Relaxed structures: MgCd2ZnTe4

Biaxial strain was applied to MgCd2ZnTe4 in the (001) plane. Positive strain is tensile. The atoms and the rest of the lattice relaxed, so that the only stress is the imposed one.

MgCd2ZnTe4 (I-4), -1% biaxial strain in the (001) plane, relaxed in PBE (VASP):
{"group": "I-4", "cell": {"a": 6.415, "c": 13.114}, "sites": [["Cd", "2b", 0, 0, 0.5], ["Cd", "2d", 0, 0.5, 0.75], ["Mg", "2a", 0, 0, 0], ["Te", "8g", 0.2344, 0.7414, 0.1286], ["Zn", "2c", 0, 0.5, 0.25]]}

MgCd2ZnTe4 (I-4), -0.5% biaxial strain in the (001) plane, relaxed in PBE (VASP):
{"group": "I-4", "cell": {"a": 6.447, "c": 13.035}, "sites": [["Cd", "2b", 0, 0, 0.5], ["Cd", "2d", 0, 0.5, 0.75], ["Mg", "2a", 0, 0, 0], ["Te", "8g", 0.2345, 0.7413, 0.1286], ["Zn", "2c", 0, 0.5, 0.25]]}

MgCd2ZnTe4 (I-4), +0.5% biaxial strain in the (001) plane, relaxed in PBE (VASP):
{"group": "I-4", "cell": {"a": 6.512, "c": 12.875}, "sites": [["Cd", "2b", 0, 0, 0.5], ["Cd", "2d", 0, 0.5, 0.75], ["Mg", "2a", 0, 0, 0], ["Te", "8g", 0.2347, 0.7412, 0.1286], ["Zn", "2c", 0, 0.5, 0.25]]}

MgCd2ZnTe4 (I-4), +1% biaxial strain in the (001) plane, relaxed in PBE (VASP):
{"group": "I-4", "cell": {"a": 6.544, "c": 12.795}, "sites": [["Cd", "2b", 0, 0, 0.5], ["Cd", "2d", 0, 0.5, 0.75], ["Mg", "2a", 0, 0, 0], ["Te", "8g", 0.2348, 0.7412, 0.1286], ["Zn", "2c", 0, 0.5, 0.25]]}

MgCd2ZnTe4 (I-4), +1% biaxial strain in the (001) plane, other dimensions held, relaxed in PBE (VASP):
{"group": "I-4", "cell": {"a": 6.544, "c": 12.956}, "sites": [["Cd", "2b", 0, 0, 0.5], ["Cd", "2d", 0, 0.5, 0.75], ["Mg", "2a", 0, 0, 0], ["Te", "8g", 0.2349, 0.7412, 0.1286], ["Zn", "2c", 0, 0.5, 0.25]]}
